Relaxed structures: ZrVCoSi2

The amount of Ge in ZrVCoSi2 was varied, by putting it in place of one Si atom in cells of 25 and 10 atoms. In each cell the atoms and the lattice relaxed.

Ge substituting for Si in ZrVCoSi2 (I-4m2), 10% Ge, spin-polarized, relaxed in PBEsol (Quantum ESPRESSO):
25
Lattice="5.6003 1.8583 -5.1909 5.6003 1.8583 5.1909 1.8673 -5.5765 5.1909" pbc="T T T"
V 5.614 0.005 -2.614
Co 7.467 1.858 -2.598
Si 5.599 1.848 -1.159
Zr 0.019 -0.01 0.016
Zr 3.715 0.01 0.016
Zr 7.481 0.018 0.021
Si 1.866 -1.859 1.144
Si 9.335 -1.859 1.144
Si 5.601 -1.859 1.231
Si 5.591 1.845 1.162
Si 9.343 1.872 1.162
Co 5.605 -3.724 2.607
V 3.7 -1.851 2.599
V 7.501 -1.867 2.599
Co 5.596 0.005 2.607
Co 9.304 0.005 2.554
V 7.467 1.858 2.579
Si 3.736 -3.72 4.019
Si 3.735 0.01 4.032
Si 7.465 0.002 4.019
Ge 11.201 -0.001 4.061
Zr 5.601 -1.859 5.175
Zr 9.321 -1.878 5.212
Co 7.498 -1.865 7.745
V 5.587 -3.724 7.768

Ge substituting for Si in ZrVCoSi2 (I-4m2), 25% Ge, spin-polarized, relaxed in PBEsol (Quantum ESPRESSO):
10
Lattice="3.7573 3.7125 0 3.758 -3.7131 0 -1.8787 -1.8562 -5.2121" pbc="T T T"
Zr 1.879 -1.857 -5.183
Zr 1.879 1.856 -5.179
Si 0 0 -4.068
Si 3.758 0 -3.991
V 1.908 -3.724 -2.63
Co 3.788 -1.864 -2.636
V 1.85 0.01 -2.63
Co 3.727 1.863 -2.636
Si 1.879 1.856 -1.174
Ge 1.879 -1.857 -1.143
